Relaxed structures: Zr5C4N

Films of Zr5C4N were cut with (001) or (010) faces. Each has the bulk's composition, and bare surfaces. Indices refer to the conventional cell of the ordered crystal (Immm). On the cubic axes of the simpler crystal in which C and N aren't told apart, (001) is of the type {110} and (010) is of the type {100}. The in-plane lattice was held at the bulk's, and all atoms relaxed.

Zr5C4N (Immm), relaxed in r2SCAN+D3(BJ)-ATM:
{"group": "Immm", "cell": {"a": 3.31, "b": 4.671, "c": 16.549}, "sites": [["C", "4j", 0, 0.5, 0.198], ["C", "4j", 0, 0.5, 0.4012], ["N", "2d", 0, 0.5, 0], ["Zr", "2a", 0, 0, 0], ["Zr", "4i", 0, 0, 0.2], ["Zr", "4i", 0, 0, 0.3989]]}

The (001) surface of Zr5C4N (Immm), 16.4 Å film, relaxed in r2SCAN:
20
Lattice="4.6816 0 0 0 3.3175 0 0 0 27.7996" pbc="T T F"
C 0 1.659 6.571
Zr 2.341 1.659 6.566
Zr 0 0 8.022
C 2.341 0 8.027
N 0 1.659 9.798
Zr 2.341 1.659 9.791
Zr 0 0 11.421
C 2.341 0 11.371
C 0 1.659 13.05
Zr 2.341 1.659 13.079
Zr 0 0 14.721
C 2.341 0 14.749
C 0 1.659 16.428
Zr 2.341 1.659 16.379
Zr 0 0 18.009
N 2.341 0 18.002
C 0 1.659 19.773
Zr 2.341 1.659 19.777
Zr 0 0 21.233
C 2.341 0 21.229

The (001) surface of Zr5C4N (Immm), 16.4 Å film, relaxed in PBEsol:
20
Lattice="4.6417 0 0 0 3.2894 0 0 0 27.7996" pbc="T T F"
C 0 1.645 6.618
Zr 2.321 1.645 6.624
Zr 0 0 8.1
C 2.321 0 8.086
N 0 1.645 9.82
Zr 2.321 1.645 9.815
Zr 0 0 11.44
C 2.321 0 11.405
C 0 1.645 13.055
Zr 2.321 1.645 13.081
Zr 0 0 14.719
C 2.321 0 14.744
C 0 1.645 16.394
Zr 2.321 1.645 16.36
Zr 0 0 17.985
N 2.321 0 17.98
C 0 1.645 19.714
Zr 2.321 1.645 19.7
Zr 0 0 21.176
C 2.321 0 21.182

The (001) surface of Zr5C4N (Immm), 16.4 Å film, relaxed in r2SCAN+D3(BJ)-ATM:
20
Lattice="4.6714 0 0 0 3.3101 0 0 0 27.7996" pbc="T T F"
C 0 1.655 6.582
Zr 2.336 1.655 6.577
Zr 0 0 8.038
C 2.336 0 8.04
N 0 1.655 9.804
Zr 2.336 1.655 9.798
Zr 0 0 11.426
C 2.336 0 11.378
C 0 1.655 13.051
Zr 2.336 1.655 13.08
Zr 0 0 14.72
C 2.336 0 14.748
C 0 1.655 16.422
Zr 2.336 1.655 16.373
Zr 0 0 18.002
N 2.336 0 17.996
C 0 1.655 19.759
Zr 2.336 1.655 19.762
Zr 0 0 21.222
C 2.336 0 21.218

The (010) surface of Zr5C4N (Immm), 9.3 Å film, relaxed in r2SCAN:
40
Lattice="16.5844 0 0 0 3.3175 0 0 0 19.9626" pbc="T T F"
C 3.266 0 6.469
C 6.634 0 6.484
C 9.951 0 6.484
C 13.318 0 6.469
Zr 4.971 1.659 6.538
Zr 11.613 1.659 6.538
N 0 0 6.554
Zr 1.665 1.659 6.583
Zr 8.292 1.659 6.575
Zr 14.919 1.659 6.583
Zr 0 0 8.843
Zr 3.322 0 8.829
Zr 6.607 0 8.808
Zr 9.977 0 8.808
Zr 13.262 0 8.829
C 1.645 1.659 8.801
C 4.999 1.659 8.785
N 8.292 1.659 8.769
C 11.585 1.659 8.785
C 14.939 1.659 8.801
Zr 4.97 1.659 11.134
Zr 8.292 1.659 11.12
Zr 11.614 1.659 11.134
N 0 0 11.193
C 3.293 0 11.178
C 6.647 0 11.161
C 9.937 0 11.161
C 13.291 0 11.178
Zr 1.685 1.659 11.154
Zr 14.9 1.659 11.154
Zr 0 0 13.387
Zr 3.321 0 13.425
Zr 6.627 0 13.379
Zr 9.957 0 13.379
Zr 13.263 0 13.425
N 8.292 1.659 13.408
C 1.658 1.659 13.479
C 5.026 1.659 13.494
C 11.558 1.659 13.494
C 14.926 1.659 13.479

The (010) surface of Zr5C4N (Immm), 9.3 Å film, relaxed in PBEsol:
40
Lattice="16.4404 0 0 0 3.2894 0 0 0 19.9626" pbc="T T F"
C 3.244 0 6.489
C 6.576 0 6.498
C 9.864 0 6.498
C 13.197 0 6.489
N 0 0 6.567
Zr 1.638 1.645 6.613
Zr 4.921 1.645 6.566
Zr 8.22 1.645 6.603
Zr 11.519 1.645 6.566
Zr 14.803 1.645 6.613
Zr 3.293 0 8.84
Zr 6.555 0 8.819
Zr 9.886 0 8.819
Zr 13.147 0 8.84
C 1.631 1.645 8.816
C 4.951 1.645 8.797
N 8.22 1.645 8.779
C 11.49 1.645 8.797
C 14.809 1.645 8.816
Zr 0 0 8.865
C 6.589 0 11.146
C 9.851 0 11.146
Zr 1.666 1.645 11.144
Zr 4.927 1.645 11.122
Zr 8.22 1.645 11.098
Zr 11.513 1.645 11.122
Zr 14.775 1.645 11.144
N 0 0 11.184
C 3.269 0 11.166
C 13.171 0 11.166
Zr 6.582 0 13.349
Zr 9.858 0 13.349
Zr 0 0 13.36
Zr 3.299 0 13.396
Zr 13.141 0 13.396
N 8.22 1.645 13.396
C 1.644 1.645 13.464
C 4.977 1.645 13.473
C 11.464 1.645 13.473
C 14.796 1.645 13.464

The (010) surface of Zr5C4N (Immm), 9.3 Å film, relaxed in r2SCAN+D3(BJ)-ATM:
40
Lattice="16.5487 0 0 0 3.3101 0 0 0 19.9626" pbc="T T F"
C 3.26 0 6.473
C 6.62 0 6.487
C 9.929 0 6.487
C 13.289 0 6.473
Zr 4.959 1.655 6.542
Zr 11.589 1.655 6.542
N 0 0 6.557
Zr 1.66 1.655 6.588
Zr 8.274 1.655 6.579
Zr 14.889 1.655 6.588
Zr 0 0 8.848
Zr 3.315 0 8.832
Zr 6.594 0 8.811
Zr 9.955 0 8.811
Zr 13.233 0 8.832
C 1.641 1.655 8.804
C 4.988 1.655 8.787
N 8.274 1.655 8.772
C 11.561 1.655 8.787
C 14.907 1.655 8.804
Zr 4.959 1.655 11.131
Zr 8.274 1.655 11.115
Zr 11.59 1.655 11.131
N 0 0 11.191
C 3.286 0 11.175
C 6.633 0 11.159
C 9.916 0 11.159
C 13.262 0 11.175
Zr 1.68 1.655 11.151
Zr 14.868 1.655 11.151
Zr 0 0 13.384
Zr 3.315 0 13.421
Zr 6.614 0 13.374
Zr 9.934 0 13.374
Zr 13.234 0 13.421
N 8.274 1.655 13.406
C 1.655 1.655 13.476
C 5.015 1.655 13.49
C 11.534 1.655 13.49
C 14.894 1.655 13.476
